Relaxed structures: C3H6N8O

Hydrostatic pressure was applied to C3H6N8O. The atoms and the lattice relaxed at each pressure.

C3H6N8O (P21/c), relaxed in r2SCAN+D3(BJ):
{"group": "P2_1/c", "cell": {"a": 8.402, "b": 7.133, "c": 12.332, "beta": 114.51}, "sites": [["C", "4e", 0.025, 0.0352, 0.1366], ["C", "4e", 0.1228, 0.658, 0.415], ["C", "4e", 0.2587, 0.5827, 0.9714], ["H", "4e", 0.1733, 0.1853, 0.4479], ["H", "4e", 0.2927, 0.5549, 0.2296], ["H", "4e", 0.2986, 0.184, 0.739], ["H", "4e", 0.3882, 0.048, 0.8613], ["H", "4e", 0.3994, 0.1523, 0.5038], ["H", "4e", 0.4856, 0.062, 0.7668], ["N", "4e", 0.0147, 0.6522, 0.6332], ["N", "4e", 0.1797, 0.7098, 0.6874], ["N", "4e", 0.191, 0.0928, 0.1913], ["N", "4e", 0.2795, 0.1001, 0.4914], ["N", "4e", 0.2847, 0.5642, 0.7224], ["N", "4e", 0.2875, 0.617, 0.4622], ["N", "4e", 0.3668, 0.06, 0.7737], ["N", "4e", 0.3781, 0.7157, 0.9995], ["O", "4e", 0.094, 0.6536, 0.9177]]}

C3H6N8O (P21/c), relaxed in rVV10:
{"group": "P2_1/c", "cell": {"a": 8.434, "b": 7.188, "c": 12.38, "beta": 114.31}, "sites": [["C", "4e", 0.0247, 0.0355, 0.1369], ["C", "4e", 0.1227, 0.6587, 0.414], ["C", "4e", 0.2589, 0.5814, 0.9712], ["H", "4e", 0.1731, 0.1869, 0.4486], ["H", "4e", 0.2916, 0.5545, 0.2274], ["H", "4e", 0.2982, 0.1845, 0.7392], ["H", "4e", 0.3851, 0.0447, 0.8607], ["H", "4e", 0.4001, 0.1538, 0.5036], ["H", "4e", 0.4861, 0.0622, 0.7671], ["N", "4e", 0.0136, 0.652, 0.6321], ["N", "4e", 0.1793, 0.7108, 0.6861], ["N", "4e", 0.1913, 0.0928, 0.192], ["N", "4e", 0.2797, 0.1013, 0.4918], ["N", "4e", 0.2853, 0.5648, 0.7221], ["N", "4e", 0.288, 0.618, 0.4606], ["N", "4e", 0.3659, 0.0596, 0.7732], ["N", "4e", 0.3787, 0.7144, 0.9984], ["O", "4e", 0.0929, 0.6525, 0.9173]]}

C3H6N8O (P21/c), relaxed in r2SCAN+rVV10:
{"group": "P2_1/c", "cell": {"a": 8.369, "b": 7.126, "c": 12.178, "beta": 114.15}, "sites": [["C", "4e", 0.0245, 0.0352, 0.1369], ["C", "4e", 0.123, 0.6585, 0.4157], ["C", "4e", 0.2587, 0.5824, 0.9727], ["H", "4e", 0.1735, 0.1861, 0.4482], ["H", "4e", 0.2928, 0.5547, 0.2298], ["H", "4e", 0.2991, 0.1845, 0.7396], ["H", "4e", 0.39, 0.048, 0.8628], ["H", "4e", 0.4, 0.1524, 0.5045], ["H", "4e", 0.486, 0.0624, 0.7657], ["N", "4e", 0.0135, 0.6523, 0.6333], ["N", "4e", 0.1784, 0.7105, 0.6884], ["N", "4e", 0.1907, 0.0924, 0.1926], ["N", "4e", 0.2797, 0.1007, 0.4926], ["N", "4e", 0.2838, 0.565, 0.7241], ["N", "4e", 0.2878, 0.6171, 0.4642], ["N", "4e", 0.3675, 0.0601, 0.7739], ["N", "4e", 0.3783, 0.7156, 0.0018], ["O", "4e", 0.0939, 0.6531, 0.9179]]}

C3H6N8O (P21/c), at 1 GPa, relaxed in r2SCAN+D3(BJ):
{"group": "P2_1/c", "cell": {"a": 8.239, "b": 7.084, "c": 11.943, "beta": 113.26}, "sites": [["C", "4e", 0.0244, 0.0383, 0.1379], ["C", "4e", 0.1231, 0.6624, 0.4176], ["C", "4e", 0.2592, 0.5769, 0.977], ["H", "4e", 0.1737, 0.1924, 0.4505], ["H", "4e", 0.292, 0.5567, 0.2314], ["H", "4e", 0.2995, 0.1836, 0.7424], ["H", "4e", 0.3935, 0.0449, 0.8659], ["H", "4e", 0.4018, 0.1573, 0.507], ["H", "4e", 0.4865, 0.0606, 0.7637], ["N", "4e", 0.0122, 0.6502, 0.6341], ["N", "4e", 0.1773, 0.71, 0.6919], ["N", "4e", 0.1917, 0.0944, 0.1965], ["N", "4e", 0.2802, 0.1069, 0.4971], ["N", "4e", 0.2842, 0.5646, 0.7296], ["N", "4e", 0.289, 0.6207, 0.4683], ["N", "4e", 0.3684, 0.058, 0.7754], ["N", "4e", 0.3798, 0.7112, 0.0075], ["O", "4e", 0.0933, 0.6481, 0.9201]]}

C3H6N8O (P21/c), at 1 GPa, relaxed in rVV10:
{"group": "P2_1/c", "cell": {"a": 8.253, "b": 7.134, "c": 12.003, "beta": 112.75}, "sites": [["C", "4e", 0.0239, 0.0377, 0.1382], ["C", "4e", 0.1229, 0.6621, 0.4169], ["C", "4e", 0.2591, 0.5767, 0.977], ["H", "4e", 0.1733, 0.1929, 0.4516], ["H", "4e", 0.2911, 0.555, 0.2298], ["H", "4e", 0.2991, 0.1854, 0.7428], ["H", "4e", 0.3905, 0.0435, 0.8653], ["H", "4e", 0.4021, 0.1582, 0.5071], ["H", "4e", 0.4871, 0.0622, 0.7638], ["N", "4e", 0.0109, 0.6509, 0.6333], ["N", "4e", 0.1764, 0.712, 0.6911], ["N", "4e", 0.1914, 0.0935, 0.1972], ["N", "4e", 0.28, 0.1072, 0.4978], ["N", "4e", 0.2842, 0.5662, 0.7297], ["N", "4e", 0.2894, 0.6206, 0.4671], ["N", "4e", 0.3676, 0.0592, 0.775], ["N", "4e", 0.3801, 0.711, 0.0067], ["O", "4e", 0.0922, 0.6479, 0.92]]}

C3H6N8O (P21/c), at 1 GPa, relaxed in r2SCAN+rVV10:
{"group": "P2_1/c", "cell": {"a": 8.195, "b": 7.075, "c": 11.831, "beta": 112.77}, "sites": [["C", "4e", 0.0241, 0.0387, 0.1383], ["C", "4e", 0.1229, 0.6633, 0.4184], ["C", "4e", 0.2588, 0.5763, 0.9783], ["H", "4e", 0.1738, 0.1937, 0.4511], ["H", "4e", 0.2918, 0.5566, 0.232], ["H", "4e", 0.2999, 0.184, 0.7436], ["H", "4e", 0.3951, 0.0446, 0.8673], ["H", "4e", 0.4023, 0.1577, 0.508], ["H", "4e", 0.4868, 0.0608, 0.7627], ["N", "4e", 0.011, 0.6498, 0.6342], ["N", "4e", 0.1757, 0.7105, 0.6931], ["N", "4e", 0.1914, 0.0942, 0.1979], ["N", "4e", 0.2801, 0.108, 0.4984], ["N", "4e", 0.2832, 0.5655, 0.7315], ["N", "4e", 0.2889, 0.6212, 0.4702], ["N", "4e", 0.3689, 0.0581, 0.7759], ["N", "4e", 0.3795, 0.7107, 0.0098], ["O", "4e", 0.0928, 0.6471, 0.9206]]}

C3H6N8O (P21/c), at 2 GPa, relaxed in r2SCAN+D3(BJ):
{"group": "P2_1/c", "cell": {"a": 8.099, "b": 7.046, "c": 11.685, "beta": 112.37}, "sites": [["C", "4e", 0.0243, 0.0414, 0.1389], ["C", "4e", 0.1227, 0.6667, 0.4198], ["C", "4e", 0.2591, 0.5716, 0.9817], ["H", "4e", 0.1738, 0.1988, 0.453], ["H", "4e", 0.2906, 0.5581, 0.2335], ["H", "4e", 0.3002, 0.1833, 0.7462], ["H", "4e", 0.397, 0.0416, 0.8699], ["H", "4e", 0.4039, 0.1615, 0.5103], ["H", "4e", 0.487, 0.0591, 0.7624], ["N", "4e", 0.0099, 0.6478, 0.6349], ["N", "4e", 0.175, 0.7101, 0.6955], ["N", "4e", 0.193, 0.0956, 0.2005], ["N", "4e", 0.2804, 0.1131, 0.5019], ["N", "4e", 0.2842, 0.5653, 0.7352], ["N", "4e", 0.2899, 0.6246, 0.4732], ["N", "4e", 0.3692, 0.0563, 0.7776], ["N", "4e", 0.3807, 0.7067, 0.014], ["O", "4e", 0.0919, 0.6431, 0.9224]]}

C3H6N8O (P21/c), at 2 GPa, relaxed in rVV10:
{"group": "P2_1/c", "cell": {"a": 8.123, "b": 7.096, "c": 11.752, "beta": 111.98}, "sites": [["C", "4e", 0.024, 0.0409, 0.1391], ["C", "4e", 0.1225, 0.6663, 0.4192], ["C", "4e", 0.259, 0.5716, 0.9816], ["H", "4e", 0.1735, 0.1992, 0.4538], ["H", "4e", 0.29, 0.5568, 0.2321], ["H", "4e", 0.2999, 0.1846, 0.7465], ["H", "4e", 0.3946, 0.0404, 0.8695], ["H", "4e", 0.4042, 0.1623, 0.5101], ["H", "4e", 0.4878, 0.0604, 0.7625], ["N", "4e", 0.0091, 0.6484, 0.6344], ["N", "4e", 0.1746, 0.7116, 0.6949], ["N", "4e", 0.1926, 0.0952, 0.201], ["N", "4e", 0.2804, 0.1132, 0.5024], ["N", "4e", 0.2843, 0.5662, 0.7353], ["N", "4e", 0.2902, 0.6242, 0.472], ["N", "4e", 0.3687, 0.0572, 0.7773], ["N", "4e", 0.3811, 0.7067, 0.0131], ["O", "4e", 0.0908, 0.643, 0.9224]]}

C3H6N8O (P21/c), at 2 GPa, relaxed in r2SCAN+rVV10:
{"group": "P2_1/c", "cell": {"a": 8.059, "b": 7.035, "c": 11.599, "beta": 111.96}, "sites": [["C", "4e", 0.0243, 0.042, 0.1393], ["C", "4e", 0.1222, 0.6679, 0.4205], ["C", "4e", 0.2585, 0.5708, 0.983], ["H", "4e", 0.1739, 0.2005, 0.4536], ["H", "4e", 0.2904, 0.5582, 0.2342], ["H", "4e", 0.3006, 0.1836, 0.7475], ["H", "4e", 0.3986, 0.041, 0.8713], ["H", "4e", 0.4044, 0.1621, 0.5115], ["H", "4e", 0.4874, 0.0592, 0.7616], ["N", "4e", 0.0088, 0.6473, 0.635], ["N", "4e", 0.1735, 0.7105, 0.6965], ["N", "4e", 0.193, 0.0956, 0.2019], ["N", "4e", 0.2803, 0.1143, 0.5034], ["N", "4e", 0.2833, 0.5662, 0.7369], ["N", "4e", 0.2895, 0.6252, 0.4747], ["N", "4e", 0.3698, 0.0561, 0.7782], ["N", "4e", 0.3803, 0.7061, 0.0161], ["O", "4e", 0.0912, 0.6418, 0.9231]]}

C3H6N8O (P21/c), at 4 GPa, relaxed in r2SCAN+D3(BJ):
{"group": "P2_1/c", "cell": {"a": 7.876, "b": 6.986, "c": 11.349, "beta": 111.51}, "sites": [["C", "4e", 0.0253, 0.0475, 0.141], ["C", "4e", 0.1211, 0.675, 0.423], ["C", "4e", 0.2586, 0.562, 0.9895], ["H", "4e", 0.1745, 0.2107, 0.4569], ["H", "4e", 0.287, 0.5607, 0.2375], ["H", "4e", 0.302, 0.1825, 0.754], ["H", "4e", 0.4035, 0.0344, 0.8771], ["H", "4e", 0.4083, 0.1686, 0.5173], ["H", "4e", 0.4874, 0.0555, 0.7615], ["N", "4e", 0.006, 0.6427, 0.6362], ["N", "4e", 0.1712, 0.7098, 0.701], ["N", "4e", 0.1969, 0.0975, 0.2078], ["N", "4e", 0.2811, 0.1239, 0.5101], ["N", "4e", 0.2853, 0.567, 0.7445], ["N", "4e", 0.2908, 0.6321, 0.481], ["N", "4e", 0.3703, 0.0524, 0.7823], ["N", "4e", 0.3823, 0.6984, 0.0251], ["O", "4e", 0.0886, 0.6337, 0.9261]]}

C3H6N8O (P21/c), at 4 GPa, relaxed in rVV10:
{"group": "P2_1/c", "cell": {"a": 7.925, "b": 7.037, "c": 11.417, "beta": 111.36}, "sites": [["C", "4e", 0.0249, 0.0473, 0.1409], ["C", "4e", 0.1211, 0.6745, 0.4227], ["C", "4e", 0.2588, 0.5621, 0.9894], ["H", "4e", 0.1745, 0.2107, 0.4575], ["H", "4e", 0.2872, 0.5606, 0.2365], ["H", "4e", 0.3017, 0.1826, 0.7539], ["H", "4e", 0.4018, 0.033, 0.877], ["H", "4e", 0.4086, 0.1692, 0.5164], ["H", "4e", 0.4884, 0.056, 0.7619], ["N", "4e", 0.0058, 0.643, 0.6359], ["N", "4e", 0.1716, 0.7102, 0.7007], ["N", "4e", 0.1964, 0.0983, 0.2074], ["N", "4e", 0.2816, 0.1239, 0.5103], ["N", "4e", 0.2858, 0.5663, 0.7442], ["N", "4e", 0.2912, 0.6316, 0.4798], ["N", "4e", 0.3703, 0.0524, 0.7821], ["N", "4e", 0.3829, 0.6986, 0.0239], ["O", "4e", 0.0879, 0.6336, 0.9263]]}

C3H6N8O (P21/c), at 4 GPa, relaxed in r2SCAN+rVV10:
{"group": "P2_1/c", "cell": {"a": 7.845, "b": 6.978, "c": 11.29, "beta": 111.28}, "sites": [["C", "4e", 0.0256, 0.0482, 0.1413], ["C", "4e", 0.1204, 0.6763, 0.4235], ["C", "4e", 0.2579, 0.5611, 0.9906], ["H", "4e", 0.1747, 0.2124, 0.4574], ["H", "4e", 0.2864, 0.5609, 0.2381], ["H", "4e", 0.3025, 0.1827, 0.7555], ["H", "4e", 0.4045, 0.0333, 0.8784], ["H", "4e", 0.4091, 0.1691, 0.5188], ["H", "4e", 0.4876, 0.0552, 0.7613], ["N", "4e", 0.005, 0.6419, 0.6361], ["N", "4e", 0.1698, 0.71, 0.7016], ["N", "4e", 0.1974, 0.0975, 0.209], ["N", "4e", 0.281, 0.125, 0.5114], ["N", "4e", 0.2847, 0.5679, 0.7459], ["N", "4e", 0.2902, 0.6329, 0.4822], ["N", "4e", 0.3706, 0.0519, 0.7832], ["N", "4e", 0.3818, 0.6977, 0.0267], ["O", "4e", 0.0877, 0.6323, 0.9266]]}
